Relaxed structures: AlB2P3

In AlB2P3, every Al atom was replaced by Sc or In. Each began in the structure of AlB2P3, and the atoms and the lattice relaxed within its symmetry.

ScB2P3 (Cmcm), unstable to distortion according to a learned potential, relaxed in rev-vdW-DF2 (VASP):
{"group": "Cmcm", "cell": {"a": 3.312, "b": 20.811, "c": 4.92}, "sites": [["B", "4c", 0, 0.0269, 0.25], ["B", "4c", 0, 0.3386, 0.75], ["P", "4c", 0, 0.0637, 0.75], ["P", "4c", 0, 0.2081, 0.25], ["P", "4c", 0, 0.4267, 0.75], ["Sc", "4c", 0, 0.3412, 0.25]]}

InB2P3 (Cmcm), unstable to distortion according to a learned potential, relaxed in rev-vdW-DF2 (VASP):
{"group": "Cmcm", "cell": {"a": 3.417, "b": 19.078, "c": 6.908}, "sites": [["B", "4c", 0, 0.0088, 0.25], ["B", "4c", 0, 0.348, 0.75], ["In", "4c", 0, 0.3259, 0.25], ["P", "4c", 0, 0.0876, 0.75], ["P", "4c", 0, 0.1979, 0.25], ["P", "4c", 0, 0.4454, 0.75]]}

ScB2P3 (Cmcm), held on the lattice of AlB2P3, relaxed in rev-vdW-DF2 (VASP):
{"group": "Cmcm", "cell": {"a": 3.384, "b": 18.325, "c": 6.926}, "sites": [["B", "4c", 0, 0.0097, 0.25], ["B", "4c", 0, 0.3503, 0.75], ["P", "4c", 0, 0.088, 0.75], ["P", "4c", 0, 0.195, 0.25], ["P", "4c", 0, 0.4475, 0.75], ["Sc", "4c", 0, 0.3256, 0.25]]}
